Relaxed structures: GaTeCl

In a sheet of GaTeCl, every Ga atom was replaced by Sc, As or Bi. Each began in the structure of GaTeCl, and the atoms and the in-plane lattice relaxed within its symmetry.

A sheet of GaTeCl, relaxed in PBEsol (GPAW):
6
Lattice="5.7502 0 0 0 4.0928 0 0 0 18.0653" pbc="T T F"
Cl 4.377 2.046 6.461
Te 1.33 0 7.635
Ga 2.932 2.046 8.134
Ga 0.057 0 9.931
Te 4.205 2.046 10.43
Cl 1.502 0 11.604

A sheet of GaTeCl, relaxed in PBE (CP2K):
6
Lattice="5.9477 0 0 0 4.1712 0 0 0 18.0653" pbc="T T F"
Cl 4.449 2.086 6.394
Te 1.423 0 7.645
Ga 3.064 2.086 8.117
Ga 0.09 0 9.949
Te 4.396 2.086 10.421
Cl 1.475 0 11.671

A sheet of ScTeCl, relaxed in PBEsol (GPAW):
6
Lattice="6.0684 0 0 0 4.3815 0 0 0 18.2729" pbc="T T F"
Cl 4.546 2.191 6.189
Te 1.413 0 7.815
Sc 3.158 2.191 7.959
Sc 0.124 0 10.314
Te 4.447 2.191 10.458
Cl 1.512 0 12.084

A sheet of ScTeCl, relaxed in PBE (CP2K):
6
Lattice="6.2771 0 0 0 4.4707 0 0 0 18.2729" pbc="T T F"
Cl 4.648 2.235 6.171
Te 1.516 0 7.824
Sc 3.267 2.235 7.962
Sc 0.128 0 10.311
Te 4.655 2.235 10.449
Cl 1.509 0 12.102

A sheet of AsTeCl, relaxed in r2SCAN (our DFT code) (doubtful):
6
Lattice="7.0718 0 0 0 3.726 0 0 0 17.9331" pbc="T T F"
Te 2.051 0 6.619
Cl 5.301 1.863 7.046
As 3.273 1.863 7.986
As 6.809 0 9.947
Cl 1.765 0 10.887
Te 5.587 1.863 11.314

A sheet of AsTeCl, relaxed in LDA (our DFT code):
6
Lattice="6.526 0 0 0 3.6463 0 0 0 17.9331" pbc="T T F"
Te 1.764 0 6.842
Cl 5.026 1.823 7.193
As 3.015 1.823 8.22
As 6.278 0 9.713
Cl 1.763 0 10.74
Te 5.027 1.823 11.091

A sheet of AsTeCl, relaxed in PBEsol (GPAW):
6
Lattice="6.8286 0 0 0 3.6808 0 0 0 17.9331" pbc="T T F"
Te 1.903 0 6.824
Cl 5.18 1.84 7.132
As 3.176 1.84 8.184
As 6.591 0 9.749
Cl 1.766 0 10.801
Te 5.317 1.84 11.109

A sheet of AsTeCl, relaxed in PBE (CP2K):
6
Lattice="7.3305 0 0 0 3.7923 0 0 0 17.9331" pbc="T T F"
Te 2.124 0 6.722
Cl 5.448 1.896 6.982
As 3.441 1.896 8.04
As 7.106 0 9.893
Cl 1.783 0 10.951
Te 5.79 1.896 11.212

A sheet of BiTeCl, relaxed in r2SCAN (our DFT code):
6
Lattice="7.5282 0 0 0 4.0862 0 0 0 18.8598" pbc="T T F"
Te 2.202 0 7.231
Cl 5.711 2.043 7.711
Bi 3.398 2.043 8.906
Bi 7.162 0 9.954
Cl 1.947 0 11.148
Te 5.966 2.043 11.629

A sheet of BiTeCl, relaxed in LDA (our DFT code):
6
Lattice="7.0847 0 0 0 4.0089 0 0 0 18.8598" pbc="T T F"
Te 2.015 0 7.347
Cl 5.451 2.004 7.743
Bi 3.178 2.004 9.097
Bi 6.721 0 9.763
Cl 1.909 0 11.117
Te 5.557 2.004 11.512

A sheet of BiTeCl, relaxed in PBEsol (GPAW):
6
Lattice="7.266 0 0 0 4.0423 0 0 0 18.8598" pbc="T T F"
Te 2.093 0 7.334
Cl 5.55 2.021 7.725
Bi 3.273 2.021 9.07
Bi 6.906 0 9.79
Cl 1.917 0 11.135
Te 5.726 2.021 11.526

A sheet of BiTeCl, relaxed in PBE (CP2K):
6
Lattice="7.5174 0 0 0 4.1663 0 0 0 18.8598" pbc="T T F"
Te 2.185 0 7.294
Cl 5.714 2.083 7.694
Bi 3.394 2.083 9.023
Bi 7.153 0 9.837
Cl 1.956 0 11.165
Te 5.944 2.083 11.566

A sheet of ScTeCl, held on the lattice of GaTeCl, relaxed in r2SCAN (our DFT code) (doubtful):
6
Lattice="5.8811 0 0 0 4.1197 0 0 0 18.0653" pbc="T T F"
Cl 4.377 2.06 5.805
Te 1.286 0 7.697
Sc 3.173 2.06 7.723
Sc 0.233 0 10.342
Te 4.226 2.06 10.369
Cl 1.436 0 12.26

A sheet of ScTeCl, held on the lattice of GaTeCl, relaxed in LDA (our DFT code):
6
Lattice="5.6403 0 0 0 4.0545 0 0 0 18.0653" pbc="T T F"
Cl 4.244 2.027 5.874
Te 1.18 0 7.665
Sc 3.05 2.027 7.768
Sc 0.23 0 10.298
Te 4 2.027 10.4
Cl 1.424 0 12.191

A sheet of ScTeCl, held on the lattice of GaTeCl, relaxed in PBEsol (GPAW):
6
Lattice="5.7525 0 0 0 4.0917 0 0 0 18.0653" pbc="T T F"
Cl 4.291 2.046 5.812
Te 1.232 0 7.681
Sc 3.12 2.046 7.738
Sc 0.244 0 10.327
Te 4.108 2.046 10.384
Cl 1.414 0 12.254

A sheet of ScTeCl, held on the lattice of GaTeCl, relaxed in PBE (CP2K):
6
Lattice="5.9224 0 0 0 4.1747 0 0 0 18.0653" pbc="T T F"
Cl 4.401 2.087 5.823
Te 1.308 0 7.683
Sc 3.189 2.087 7.738
Sc 0.227 0 10.328
Te 4.269 2.087 10.382
Cl 1.44 0 12.242
